Na2HgFeF7 (Ima2)

The starting structure is that of Na2MgAlF7 (Ima2), with Al replaced by Fe, and Mg replaced by Hg.

VASP relaxed the atoms and the lattice in PBE+U, with PBE PAW potentials (F, Na_pv, Fe_pv, Hg), a 520 eV cutoff, Gaussian smearing of 0.05 eV, U = 5.3 eV on Fe d and 4×4×4 k-points along the computed cell's own vectors. r2SCAN was run once at that geometry, with no U, from the same starting spins. The spins are collinear and spin–orbit coupling is left out, so no moment has an orbital part. An atom's moment is the part within a sphere round it, so the atoms' moments needn't add up to the cell's. In a test, such moments on V to Ni lay typically 0.2 to 0.4 μB from measured ordered moments. In a test, a search of spin orders like the one below ended with antiparallel spins for three in four known antiferromagnets, and with parallel ones for seven in eight ferromagnets.

Computing times, on virtual CPUs of a shared server
Method | k-points | Work | Runs | Total CPU time
PBE+U (VASP) | 4×4×4 | 1 cell of 22 atoms, relaxed | 4 | 3.5 h
r2SCAN (VASP) | 4×4×4 | 1 cell of 22 atoms, fixed geometry | 1 | 2.7 h
A total includes any relaxation, mostly from another method's geometry, and further runs for band edges, spin states, other properties or references, whose cells and meshes can differ.

A machine-learned potential finds that the relaxed structure, once disturbed, distorts and gains about 13 meV per atom or more. The PBE+U formation energy is against the pure elements, each relaxed by the same method but with no U on Fe. It includes the fitted corrections of Wang et al. (2021) that the Materials Project uses: −0.462 eV for each F and −2.256 eV for each Fe. In a test on known compounds, such values lay typically 0.05 eV per atom from measured enthalpies, and over 0.18 in one case of ten. It doesn't show whether the crystal is stable against other compounds.

Net spin moment of the 22-atom cell: PBE+U gives 0.00 μB, r2SCAN gives 0.00 μB
Formation energy: PBE+U gives −2.514 eV/atom
Volume: PBE+U gives 15.46 Å³ per atom

In PBE+U the state given has antiparallel spins that cancel, and a gap at the computed k-points. Its spins started with sizes of 5 μB on Fe. The crystal was first relaxed from a start with parallel spins, and one other pattern of signs was then tried at that geometry. That lay 2 meV per atom of Fe below the first state, so it was relaxed in its turn and is the one given. The first had parallel spins, with a net moment of 10.00 μB for this cell. So small a difference leaves the true order open. The relaxation kept the symmetry of the atoms and their starting spins. Any distortions of under 0.02 Å were then averaged out.

The crystal is orthorhombic (Ima2). Its 22-atom cell in JSON:
{"lattice_angstrom": [[-5.5258, 3.8874, 3.9585], [5.5258, -3.8874, 3.9585], [5.5258, 3.8874, -3.9585]], "species": ["F", "F", "F", "F", "F", "F", "F", "F", "F", "F", "F", "F", "F", "F", "Na", "Na", "Na", "Na", "Fe", "Fe", "Hg", "Hg"], "fractional": [[0.5508, 0.9583, 0.3508], [0.6075, 0.1999, 0.6492], [0.6075, 0.4583, 0.9076], [0.5508, 0.6999, 0.0924], [0.1812, 0.5975, 0.3506], [0.2469, 0.8306, 0.6494], [0.2469, 0.0975, 0.9163], [0.1812, 0.3306, 0.0837], [0.9805, 0.646, 0.8345], [0.8115, 0.146, 0.1655], [0.6293, 0.443, 0.2921], [0.1509, 0.3372, 0.7079], [0.1509, 0.943, 0.3137], [0.6293, 0.8372, 0.6863], [0.9333, 0.9979, 0.4354], [0.5625, 0.4979, 0.5646], [0.9649, 0.9649, 0.0], [0.9649, 0.4649, 0.5], [0.4011, 0.4011, 0.0], [0.4011, 0.9011, 0.5], [0.8999, 0.3985, 0.0015], [0.397, 0.8985, 0.9985]]}

Spin moments in μB, in the same order of atoms:
PBE+U: −0.07 −0.07 0.07 0.07 −0.06 −0.06 0.06 0.06 0.00 0.00 0.08 0.08 −0.08 −0.08 0.00 0.00 0.00 0.00 4.42 −4.42 0.00 0.00
r2SCAN: −0.09 −0.09 0.09 0.09 −0.08 −0.08 0.08 0.08 0.00 0.00 0.11 0.11 −0.11 −0.11 0.00 0.00 0.00 0.00 4.28 −4.28 0.00 0.00